Relaxed structures: MoNi2

In MoNi2, every Mo atom was replaced by Nb, Ta or W. Each began in the structure of MoNi2, and the atoms and the lattice relaxed within its symmetry.

MoNi2 (P6/mmm), relaxed in AM05 (Quantum ESPRESSO):
{"group": "P6/mmm", "cell": {"a": 4.041, "c": 2.498}, "sites": [["Mo", "1a", 0, 0, 0], ["Ni", "2d", "1/3", "2/3", 0.5]]}

MoNi2 (P6/mmm), relaxed in rMS-RPBEl (VASP):
{"group": "P6/mmm", "cell": {"a": 4.068, "c": 2.513}, "sites": [["Mo", "1a", 0, 0, 0], ["Ni", "2d", "1/3", "2/3", 0.5]]}

MoNi2 (P6/mmm), relaxed in HSE06 (our DFT code):
{"group": "P6/mmm", "cell": {"a": 4.053, "c": 2.495}, "sites": [["Mo", "1a", 0, 0, 0], ["Ni", "2d", "1/3", "2/3", 0.5]]}

MoNi2 (P6/mmm), relaxed in HISS (our DFT code):
{"group": "P6/mmm", "cell": {"a": 4.035, "c": 2.48}, "sites": [["Mo", "1a", 0, 0, 0], ["Ni", "2d", "1/3", "2/3", 0.5]]}

NbNi2 (P6/mmm), unstable to distortion according to a learned potential, relaxed in AM05 (Quantum ESPRESSO):
{"group": "P6/mmm", "cell": {"a": 4.101, "c": 2.593}, "sites": [["Nb", "1a", 0, 0, 0], ["Ni", "2d", "1/3", "2/3", 0.5]]}

NbNi2 (P6/mmm), unstable to distortion according to a learned potential, relaxed in rMS-RPBEl (VASP):
{"group": "P6/mmm", "cell": {"a": 4.129, "c": 2.605}, "sites": [["Nb", "1a", 0, 0, 0], ["Ni", "2d", "1/3", "2/3", 0.5]]}

NbNi2 (P6/mmm), unstable to distortion according to a learned potential, relaxed in r2SCAN+rVV10 (VASP):
{"group": "P6/mmm", "cell": {"a": 4.126, "c": 2.622}, "sites": [["Nb", "1a", 0, 0, 0], ["Ni", "2d", "1/3", "2/3", 0.5]]}

NbNi2 (P6/mmm), unstable to distortion according to a learned potential, relaxed in HSE06 (our DFT code):
{"group": "P6/mmm", "cell": {"a": 4.137, "c": 2.586}, "sites": [["Nb", "1a", 0, 0, 0], ["Ni", "2d", "1/3", "2/3", 0.5]]}

NbNi2 (P6/mmm), unstable to distortion according to a learned potential, relaxed in HISS (our DFT code):
{"group": "P6/mmm", "cell": {"a": 4.123, "c": 2.577}, "sites": [["Nb", "1a", 0, 0, 0], ["Ni", "2d", "1/3", "2/3", 0.5]]}

TaNi2 (P6/mmm), unstable to distortion according to a learned potential, relaxed in AM05 (Quantum ESPRESSO):
{"group": "P6/mmm", "cell": {"a": 4.087, "c": 2.618}, "sites": [["Ni", "2d", "1/3", "2/3", 0.5], ["Ta", "1a", 0, 0, 0]]}

TaNi2 (P6/mmm), unstable to distortion according to a learned potential, relaxed in rMS-RPBEl (VASP):
{"group": "P6/mmm", "cell": {"a": 4.113, "c": 2.622}, "sites": [["Ni", "2d", "1/3", "2/3", 0.5], ["Ta", "1a", 0, 0, 0]]}

TaNi2 (P6/mmm), unstable to distortion according to a learned potential, relaxed in r2SCAN+rVV10 (VASP):
{"group": "P6/mmm", "cell": {"a": 4.106, "c": 2.626}, "sites": [["Ni", "2d", "1/3", "2/3", 0.5], ["Ta", "1a", 0, 0, 0]]}

TaNi2 (P6/mmm), unstable to distortion according to a learned potential, relaxed in HSE06 (our DFT code):
{"group": "P6/mmm", "cell": {"a": 4.112, "c": 2.626}, "sites": [["Ni", "2d", "1/3", "2/3", 0.5], ["Ta", "1a", 0, 0, 0]]}

TaNi2 (P6/mmm), unstable to distortion according to a learned potential, relaxed in HISS (our DFT code):
{"group": "P6/mmm", "cell": {"a": 4.099, "c": 2.614}, "sites": [["Ni", "2d", "1/3", "2/3", 0.5], ["Ta", "1a", 0, 0, 0]]}

WNi2 (P6/mmm), relaxed in AM05 (Quantum ESPRESSO):
{"group": "P6/mmm", "cell": {"a": 4.039, "c": 2.528}, "sites": [["Ni", "2d", "1/3", "2/3", 0.5], ["W", "1a", 0, 0, 0]]}

WNi2 (P6/mmm), relaxed in rMS-RPBEl (VASP):
{"group": "P6/mmm", "cell": {"a": 4.061, "c": 2.536}, "sites": [["Ni", "2d", "1/3", "2/3", 0.5], ["W", "1a", 0, 0, 0]]}

WNi2 (P6/mmm), relaxed in HSE06 (our DFT code):
{"group": "P6/mmm", "cell": {"a": 4.056, "c": 2.519}, "sites": [["Ni", "2d", "1/3", "2/3", 0.5], ["W", "1a", 0, 0, 0]]}

WNi2 (P6/mmm), relaxed in HISS (our DFT code):
{"group": "P6/mmm", "cell": {"a": 4.039, "c": 2.505}, "sites": [["Ni", "2d", "1/3", "2/3", 0.5], ["W", "1a", 0, 0, 0]]}

TaNi2 (P6/mmm), held on the lattice of MoNi2, spin-polarized, relaxed in r2SCAN (our DFT code):
{"group": "P6/mmm", "cell": {"a": 4.069, "c": 2.507}, "sites": [["Ni", "2d", "1/3", "2/3", 0.5], ["Ta", "1a", 0, 0, 0]]}

TaNi2 (P6/mmm), held on the lattice of MoNi2, spin-polarized, relaxed in PBEsol (our DFT code):
{"group": "P6/mmm", "cell": {"a": 4.051, "c": 2.503}, "sites": [["Ni", "2d", "1/3", "2/3", 0.5], ["Ta", "1a", 0, 0, 0]]}

TaNi2 (P6/mmm), held on the lattice of MoNi2, spin-polarized, relaxed in AM05 (Quantum ESPRESSO):
{"group": "P6/mmm", "cell": {"a": 4.041, "c": 2.498}, "sites": [["Ni", "2d", "1/3", "2/3", 0.5], ["Ta", "1a", 0, 0, 0]]}

TaNi2 (P6/mmm), held on the lattice of MoNi2, spin-polarized, relaxed in rMS-RPBEl (VASP):
{"group": "P6/mmm", "cell": {"a": 4.068, "c": 2.513}, "sites": [["Ni", "2d", "1/3", "2/3", 0.5], ["Ta", "1a", 0, 0, 0]]}

TaNi2 (P6/mmm), held on the lattice of MoNi2, spin-polarized, relaxed in r2SCAN+rVV10 (VASP):
{"group": "P6/mmm", "cell": {"a": 4.062, "c": 2.505}, "sites": [["Ni", "2d", "1/3", "2/3", 0.5], ["Ta", "1a", 0, 0, 0]]}

TaNi2 (P6/mmm), held on the lattice of MoNi2, spin-polarized, relaxed in HSE06 (our DFT code):
{"group": "P6/mmm", "cell": {"a": 4.053, "c": 2.495}, "sites": [["Ni", "2d", "1/3", "2/3", 0.5], ["Ta", "1a", 0, 0, 0]]}

TaNi2 (P6/mmm), held on the lattice of MoNi2, spin-polarized, relaxed in HISS (our DFT code):
{"group": "P6/mmm", "cell": {"a": 4.035, "c": 2.481}, "sites": [["Ni", "2d", "1/3", "2/3", 0.5], ["Ta", "1a", 0, 0, 0]]}

TaNi2 (P6/mmm), held on the lattice of MoNi2, spin-polarized, relaxed in LDA (SIESTA):
{"group": "P6/mmm", "cell": {"a": 4.016, "c": 2.491}, "sites": [["Ni", "2d", "1/3", "2/3", 0.5], ["Ta", "1a", 0, 0, 0]]}
